Relaxed structures: MgZnAl

In MgZnAl, every Al atom was replaced by Si, Y or In. Each began in the structure of MgZnAl, and the atoms and the lattice relaxed within its symmetry.

MgZnAl (P-62m), relaxed in PBEsol (our DFT code):
{"group": "P-62m", "cell": {"a": 6.772, "c": 3.959}, "sites": [["Al", "3g", 0, 0.2465, 0.5], ["Mg", "3f", 0, 0.5894, 0], ["Zn", "1a", 0, 0, 0], ["Zn", "2d", "1/3", "2/3", 0.5]]}

MgZnAl (P-62m), relaxed in LDA (VASP):
{"group": "P-62m", "cell": {"a": 6.714, "c": 3.893}, "sites": [["Al", "3g", 0, 0.2478, 0.5], ["Mg", "3f", 0, 0.5908, 0], ["Zn", "1a", 0, 0, 0], ["Zn", "2d", "1/3", "2/3", 0.5]]}

MgZnAl (P-62m), relaxed in revTPSS (VASP):
{"group": "P-62m", "cell": {"a": 6.729, "c": 3.926}, "sites": [["Al", "3g", 0, 0.2463, 0.5], ["Mg", "3f", 0, 0.5886, 0], ["Zn", "1a", 0, 0, 0], ["Zn", "2d", "1/3", "2/3", 0.5]]}

MgZnAl (P-62m), relaxed in r2SCAN-L (VASP):
{"group": "P-62m", "cell": {"a": 6.74, "c": 3.965}, "sites": [["Al", "3g", 0, 0.246, 0.5], ["Mg", "3f", 0, 0.5899, 0], ["Zn", "1a", 0, 0, 0], ["Zn", "2d", "1/3", "2/3", 0.5]]}

MgZnAl (P-62m), relaxed in HSE06 (our DFT code):
{"group": "P-62m", "cell": {"a": 6.833, "c": 4.024}, "sites": [["Al", "3g", 0, 0.2448, 0.5], ["Mg", "3f", 0, 0.5887, 0], ["Zn", "1a", 0, 0, 0], ["Zn", "2d", "1/3", "2/3", 0.5]]}

MgZnAl (P-62m), relaxed in WC (SIESTA):
{"group": "P-62m", "cell": {"a": 6.791, "c": 3.963}, "sites": [["Al", "3g", 0, 0.247, 0.5], ["Mg", "3f", 0, 0.5896, 0], ["Zn", "1a", 0, 0, 0], ["Zn", "2d", "1/3", "2/3", 0.5]]}

MgZnSi (P-62m), relaxed in PBEsol (our DFT code):
{"group": "P-62m", "cell": {"a": 6.694, "c": 3.807}, "sites": [["Mg", "3f", 0, 0.5995, 0], ["Si", "3g", 0, 0.2663, 0.5], ["Zn", "1a", 0, 0, 0], ["Zn", "2d", "1/3", "2/3", 0.5]]}

MgZnSi (P-62m), relaxed in LDA (VASP):
{"group": "P-62m", "cell": {"a": 6.635, "c": 3.765}, "sites": [["Mg", "3f", 0, 0.6004, 0], ["Si", "3g", 0, 0.2673, 0.5], ["Zn", "1a", 0, 0, 0], ["Zn", "2d", "1/3", "2/3", 0.5]]}

MgZnSi (P-62m), relaxed in revTPSS (VASP):
{"group": "P-62m", "cell": {"a": 6.652, "c": 3.774}, "sites": [["Mg", "3f", 0, 0.5989, 0], ["Si", "3g", 0, 0.2647, 0.5], ["Zn", "1a", 0, 0, 0], ["Zn", "2d", "1/3", "2/3", 0.5]]}

MgZnSi (P-62m), relaxed in r2SCAN-L (VASP):
{"group": "P-62m", "cell": {"a": 6.743, "c": 3.798}, "sites": [["Mg", "3f", 0, 0.6043, 0], ["Si", "3g", 0, 0.2746, 0.5], ["Zn", "1a", 0, 0, 0], ["Zn", "2d", "1/3", "2/3", 0.5]]}

MgZnSi (P-62m), relaxed in HSE06 (our DFT code):
{"group": "P-62m", "cell": {"a": 6.786, "c": 3.824}, "sites": [["Mg", "3f", 0, 0.6028, 0], ["Si", "3g", 0, 0.2694, 0.5], ["Zn", "1a", 0, 0, 0], ["Zn", "2d", "1/3", "2/3", 0.5]]}

MgZnSi (P-62m), relaxed in WC (SIESTA):
{"group": "P-62m", "cell": {"a": 6.731, "c": 3.817}, "sites": [["Mg", "3f", 0, 0.5983, 0], ["Si", "3g", 0, 0.2665, 0.5], ["Zn", "1a", 0, 0, 0], ["Zn", "2d", "1/3", "2/3", 0.5]]}

MgZnY (P-62m), unstable to distortion according to a learned potential, relaxed in r2SCAN (our DFT code):
{"group": "P-62m", "cell": {"a": 8.13, "c": 3.751}, "sites": [["Mg", "3f", 0, 0.6063, 0], ["Y", "3g", 0, 0.2705, 0.5], ["Zn", "1a", 0, 0, 0], ["Zn", "2d", "1/3", "2/3", 0.5]]}

MgZnY (P-62m), unstable to distortion according to a learned potential, relaxed in PBEsol (our DFT code):
{"group": "P-62m", "cell": {"a": 8.037, "c": 3.708}, "sites": [["Mg", "3f", 0, 0.6082, 0], ["Y", "3g", 0, 0.272, 0.5], ["Zn", "1a", 0, 0, 0], ["Zn", "2d", "1/3", "2/3", 0.5]]}

MgZnY (P-62m), unstable to distortion according to a learned potential, relaxed in LDA (VASP):
{"group": "P-62m", "cell": {"a": 7.928, "c": 3.659}, "sites": [["Mg", "3f", 0, 0.6087, 0], ["Y", "3g", 0, 0.2732, 0.5], ["Zn", "1a", 0, 0, 0], ["Zn", "2d", "1/3", "2/3", 0.5]]}

MgZnY (P-62m), unstable to distortion according to a learned potential, relaxed in revTPSS (VASP):
{"group": "P-62m", "cell": {"a": 8.05, "c": 3.652}, "sites": [["Mg", "3f", 0, 0.6091, 0], ["Y", "3g", 0, 0.2731, 0.5], ["Zn", "1a", 0, 0, 0], ["Zn", "2d", "1/3", "2/3", 0.5]]}

MgZnY (P-62m), unstable to distortion according to a learned potential, relaxed in r2SCAN-L (VASP):
{"group": "P-62m", "cell": {"a": 8.094, "c": 3.722}, "sites": [["Mg", "3f", 0, 0.6078, 0], ["Y", "3g", 0, 0.272, 0.5], ["Zn", "1a", 0, 0, 0], ["Zn", "2d", "1/3", "2/3", 0.5]]}

MgZnY (P-62m), unstable to distortion according to a learned potential, relaxed in HSE06 (our DFT code):
{"group": "P-62m", "cell": {"a": 8.214, "c": 3.751}, "sites": [["Mg", "3f", 0, 0.6057, 0], ["Y", "3g", 0, 0.2698, 0.5], ["Zn", "1a", 0, 0, 0], ["Zn", "2d", "1/3", "2/3", 0.5]]}

MgZnY (P-62m), unstable to distortion according to a learned potential, relaxed in WC (SIESTA):
{"group": "P-62m", "cell": {"a": 8.024, "c": 3.68}, "sites": [["Mg", "3f", 0, 0.6096, 0], ["Y", "3g", 0, 0.2726, 0.5], ["Zn", "1a", 0, 0, 0], ["Zn", "2d", "1/3", "2/3", 0.5]]}

MgZnIn (P-62m), unstable to distortion according to a learned potential, relaxed in PBEsol (our DFT code):
{"group": "P-62m", "cell": {"a": 7.652, "c": 3.499}, "sites": [["In", "3g", 0, 0.2855, 0.5], ["Mg", "3f", 0, 0.6202, 0], ["Zn", "1a", 0, 0, 0], ["Zn", "2d", "1/3", "2/3", 0.5]]}

MgZnIn (P-62m), unstable to distortion according to a learned potential, relaxed in LDA (VASP):
{"group": "P-62m", "cell": {"a": 7.535, "c": 3.463}, "sites": [["In", "3g", 0, 0.2859, 0.5], ["Mg", "3f", 0, 0.6202, 0], ["Zn", "1a", 0, 0, 0], ["Zn", "2d", "1/3", "2/3", 0.5]]}

MgZnIn (P-62m), unstable to distortion according to a learned potential, relaxed in revTPSS (VASP):
{"group": "P-62m", "cell": {"a": 7.632, "c": 3.426}, "sites": [["In", "3g", 0, 0.2856, 0.5], ["Mg", "3f", 0, 0.6205, 0], ["Zn", "1a", 0, 0, 0], ["Zn", "2d", "1/3", "2/3", 0.5]]}

MgZnIn (P-62m), unstable to distortion according to a learned potential, relaxed in r2SCAN-L (VASP):
{"group": "P-62m", "cell": {"a": 7.695, "c": 3.54}, "sites": [["In", "3g", 0, 0.288, 0.5], ["Mg", "3f", 0, 0.6236, 0], ["Zn", "1a", 0, 0, 0], ["Zn", "2d", "1/3", "2/3", 0.5]]}

MgZnIn (P-62m), unstable to distortion according to a learned potential, relaxed in HSE06 (our DFT code):
{"group": "P-62m", "cell": {"a": 7.75, "c": 3.543}, "sites": [["In", "3g", 0, 0.2876, 0.5], ["Mg", "3f", 0, 0.6233, 0], ["Zn", "1a", 0, 0, 0], ["Zn", "2d", "1/3", "2/3", 0.5]]}

MgZnIn (P-62m), unstable to distortion according to a learned potential, relaxed in WC (SIESTA):
{"group": "P-62m", "cell": {"a": 7.686, "c": 3.5}, "sites": [["In", "3g", 0, 0.2863, 0.5], ["Mg", "3f", 0, 0.6218, 0], ["Zn", "1a", 0, 0, 0], ["Zn", "2d", "1/3", "2/3", 0.5]]}

MgZnIn (P-62m), held on the lattice of MgZnAl, relaxed in r2SCAN (our DFT code):
{"group": "P-62m", "cell": {"a": 6.774, "c": 3.967}, "sites": [["In", "3g", 0, 0.2593, 0.5], ["Mg", "3f", 0, 0.5904, 0], ["Zn", "1a", 0, 0, 0], ["Zn", "2d", "1/3", "2/3", 0.5]]}

MgZnIn (P-62m), held on the lattice of MgZnAl, relaxed in PBEsol (our DFT code):
{"group": "P-62m", "cell": {"a": 6.771, "c": 3.96}, "sites": [["In", "3g", 0, 0.2594, 0.5], ["Mg", "3f", 0, 0.5908, 0], ["Zn", "1a", 0, 0, 0], ["Zn", "2d", "1/3", "2/3", 0.5]]}

MgZnIn (P-62m), held on the lattice of MgZnAl, relaxed in LDA (VASP):
{"group": "P-62m", "cell": {"a": 6.714, "c": 3.893}, "sites": [["In", "3g", 0, 0.2608, 0.5], ["Mg", "3f", 0, 0.592, 0], ["Zn", "1a", 0, 0, 0], ["Zn", "2d", "1/3", "2/3", 0.5]]}

MgZnIn (P-62m), held on the lattice of MgZnAl, relaxed in revTPSS (VASP):
{"group": "P-62m", "cell": {"a": 6.727, "c": 3.929}, "sites": [["In", "3g", 0, 0.2587, 0.5], ["Mg", "3f", 0, 0.5899, 0], ["Zn", "1a", 0, 0, 0], ["Zn", "2d", "1/3", "2/3", 0.5]]}

MgZnIn (P-62m), held on the lattice of MgZnAl, relaxed in r2SCAN-L (VASP):
{"group": "P-62m", "cell": {"a": 6.744, "c": 3.962}, "sites": [["In", "3g", 0, 0.2599, 0.5], ["Mg", "3f", 0, 0.5918, 0], ["Zn", "1a", 0, 0, 0], ["Zn", "2d", "1/3", "2/3", 0.5]]}

MgZnIn (P-62m), held on the lattice of MgZnAl, relaxed in HSE06 (our DFT code):
{"group": "P-62m", "cell": {"a": 6.839, "c": 4.016}, "sites": [["In", "3g", 0, 0.2585, 0.5], ["Mg", "3f", 0, 0.5904, 0], ["Zn", "1a", 0, 0, 0], ["Zn", "2d", "1/3", "2/3", 0.5]]}

MgZnIn (P-62m), held on the lattice of MgZnAl, relaxed in WC (SIESTA):
{"group": "P-62m", "cell": {"a": 6.788, "c": 3.966}, "sites": [["In", "3g", 0, 0.2593, 0.5], ["Mg", "3f", 0, 0.5906, 0], ["Zn", "1a", 0, 0, 0], ["Zn", "2d", "1/3", "2/3", 0.5]]}
